Relaxed structures: Fe2Ga

In Fe2Ga, a fraction x of the Fe atoms was replaced by Ru. Every composition used one cell of 12 atoms with 8 of these sites, and the atoms and the lattice relaxed.

Fe2Ga (P21/m), spin-polarized, relaxed in r2SCAN:
{"group": "P2_1/m", "cell": {"a": 3.131, "b": 4.03, "c": 6.143, "beta": 104.72}, "sites": [["Fe", "2e", 0.073, 0.25, 0.1462], ["Fe", "2e", 0.2612, 0.75, 0.5226], ["Ga", "2e", 0.4032, 0.25, 0.8065]]}

Fe2Ga (started in P21/m), spin-polarized, relaxed in PBEsol (doubtful: it relaxed to a cell whose proportions differ from the given one's by over 8%):
{"group": "Cmcm", "cell": {"a": 3.004, "b": 11.871, "c": 3.981}, "sites": [["Fe", "4c", 0, 0.0723, 0.25], ["Fe", "4c", 0, 0.2624, 0.75], ["Ga", "4c", 0, 0.4024, 0.25]]}

Fe3RuGa2 (P1), spin-polarized, relaxed in PBEsol (doubtful: it relaxed to a cell whose proportions differ from the given one's by over 8%):
12
Lattice="2.9347 -0.0081 4.1065 -2.9399 -0.0139 4.1106 1.4632 -6.1469 0.0154" pbc="T T T"
Fe 0.082 -0.92 1.03
Ga -1.486 -1.191 3.04
Ru 1.468 -5.269 3.135
Fe -0.035 -3.218 3.088
Fe 2.966 -3.213 3.091
Ga 1.477 -1.217 3.14
Ga -0.071 -4.969 5.142
Ga 2.992 -5.006 5.144
Ru 1.466 -2.974 5.132
Fe -1.475 -2.901 5.144
Fe -0.091 -0.887 5.16
Fe 1.455 -5.249 7.149

FeRuGa (Pm), spin-polarized, relaxed in r2SCAN:
{"group": "Pm", "cell": {"a": 3.051, "b": 4.184, "c": 6.485, "beta": 103.59}, "sites": [["Fe", "1a", 0.7374, 0, 0.4749], ["Fe", "1b", 0.9313, 0.5, 0.8623], ["Ga", "1a", 0.4005, 0, 0.8008], ["Ga", "1b", 0.5991, 0.5, 0.1981], ["Ru", "1a", 0.0671, 0, 0.1346], ["Ru", "1b", 0.2646, 0.5, 0.5293]]}

FeRuGa (started in Pm), spin-polarized, relaxed in PBEsol (doubtful: it relaxed to a cell whose proportions differ from the given one's by over 8%):
{"group": "Amm2", "cell": {"a": 4.108, "b": 2.932, "c": 12.42}, "sites": [["Fe", "2a", 0, 0, 0.7549], ["Fe", "2b", 0.5, 0, 0.9119], ["Ga", "2a", 0, 0, 0.4155], ["Ga", "2b", 0.5, 0, 0.5777], ["Ru", "2a", 0, 0, 0.0887], ["Ru", "2b", 0.5, 0, 0.2514]]}

FeRu3Ga2 (Amm2), spin-polarized, relaxed in r2SCAN:
{"group": "Amm2", "cell": {"a": 4.164, "b": 2.996, "c": 12.861}, "sites": [["Fe", "2b", 0.5, 0, 0.2512], ["Ga", "2a", 0, 0, 0.416], ["Ga", "2b", 0.5, 0, 0.5842], ["Ru", "2a", 0, 0, 0.0837], ["Ru", "2a", 0, 0, 0.7513], ["Ru", "2b", 0.5, 0, 0.9137]]}

FeRu3Ga2 (Amm2), spin-polarized, relaxed in PBEsol (doubtful: it relaxed to a cell whose proportions differ from the given one's by over 8%):
{"group": "Amm2", "cell": {"a": 4.147, "b": 2.967, "c": 12.745}, "sites": [["Fe", "2b", 0.5, 0, 0.2453], ["Ga", "2a", 0, 0, 0.4204], ["Ga", "2b", 0.5, 0, 0.5824], ["Ru", "2a", 0, 0, 0.0882], ["Ru", "2a", 0, 0, 0.7557], ["Ru", "2b", 0.5, 0, 0.9081]]}

Ru2Ga (P21/m), relaxed in r2SCAN:
{"group": "P2_1/m", "cell": {"a": 2.889, "b": 4.322, "c": 6.669, "beta": 102.51}, "sites": [["Ga", "2e", 0.4298, 0.75, 0.8594], ["Ru", "2e", 0.096, 0.75, 0.192], ["Ru", "2e", 0.2323, 0.25, 0.4649]]}

Ru2Ga (P21/m), relaxed in PBEsol (doubtful: it relaxed to a cell whose proportions differ from the given one's by over 8%):
{"group": "P2_1/m", "cell": {"a": 2.868, "b": 4.307, "c": 6.667, "beta": 102.42}, "sites": [["Ga", "2e", 0.4303, 0.25, 0.8607], ["Ru", "2e", 0.0972, 0.25, 0.1942], ["Ru", "2e", 0.232, 0.75, 0.4638]]}
